Relaxed structures: Ba2Rh2Zn

Biaxial strain was applied to Ba2Rh2Zn in the (10-10) plane. Positive strain is tensile. Indices refer to the conventional cell of the ordered crystal (R-3m). The atoms and the rest of the lattice relaxed, so that the only stress is the imposed one.

Ba2Rh2Zn (R-3m), relaxed in PBEsol (GPAW) (doubtful):
{"group": "R-3m", "cell": {"a": 4.427, "c": 28.267}, "sites": [["Ba", "6c", 0, 0, 0.4209], ["Rh", "6c", 0, 0, 0.3189], ["Zn", "3a", 0, 0, 0]]}

Ba2Rh2Zn (R-3m), relaxed in mBEEF (VASP):
{"group": "R-3m", "cell": {"a": 4.524, "c": 28.368}, "sites": [["Ba", "6c", 0, 0, 0.4229], ["Rh", "6c", 0, 0, 0.3279], ["Zn", "3a", 0, 0, 0]]}

Ba2Rh2Zn (R-3m), -0.8% biaxial strain in the (10-10) plane, relaxed in PBEsol (GPAW):
{"group": "C2/m", "cell": {"a": 7.689, "b": 4.392, "c": 9.631, "beta": 104.0}, "sites": [["Ba", "4i", 0.0856, 0.5, 0.7354], ["Rh", "4i", 0.1803, 0.5, 0.0447], ["Zn", "2a", 0, 0, 0]]}

Ba2Rh2Zn (R-3m), +0.8% biaxial strain in the (10-10) plane, relaxed in PBEsol (GPAW):
{"group": "C2/m", "cell": {"a": 7.65, "b": 4.463, "c": 9.829, "beta": 104.91}, "sites": [["Ba", "4i", 0.0807, 0.5, 0.7392], ["Rh", "4i", 0.1808, 0.5, 0.0421], ["Zn", "2a", 0, 0, 0]]}

Ba2Rh2Zn (R-3m), +1.6% biaxial strain in the (10-10) plane, relaxed in PBEsol (GPAW) (doubtful):
{"group": "C2/m", "cell": {"a": 7.632, "b": 4.499, "c": 9.909, "beta": 104.96}, "sites": [["Ba", "4i", 0.0806, 0.5, 0.7412], ["Rh", "4i", 0.1807, 0.5, 0.041], ["Zn", "2a", 0, 0, 0]]}

Ba2Rh2Zn (R-3m), +1.6% biaxial strain in the (10-10) plane, relaxed in mBEEF (VASP):
{"group": "C2/m", "cell": {"a": 7.784, "b": 4.596, "c": 10.009, "beta": 106.27}, "sites": [["Ba", "4i", 0.072, 0.5, 0.7359], ["Rh", "4i", 0.1727, 0.5, 0.0162], ["Zn", "2a", 0, 0, 0]]}

Ba2Rh2Zn (R-3m), +1.6% biaxial strain in the (10-10) plane, other dimensions held, relaxed in PBEsol (GPAW) (doubtful):
{"group": "C2/m", "cell": {"a": 7.669, "b": 4.499, "c": 9.909, "beta": 104.95}, "sites": [["Ba", "4i", 0.0809, 0.5, 0.7414], ["Rh", "4i", 0.1803, 0.5, 0.0403], ["Zn", "2a", 0, 0, 0]]}

Ba2Rh2Zn (R-3m), +1.6% biaxial strain in the (10-10) plane, other dimensions held, relaxed in r2SCAN (VASP):
{"group": "C2/m", "cell": {"a": 7.815, "b": 4.584, "c": 9.912, "beta": 105.24}, "sites": [["Ba", "4i", 0.0776, 0.5, 0.7335], ["Rh", "4i", 0.1736, 0.5, 0.0202], ["Zn", "2a", 0, 0, 0]]}
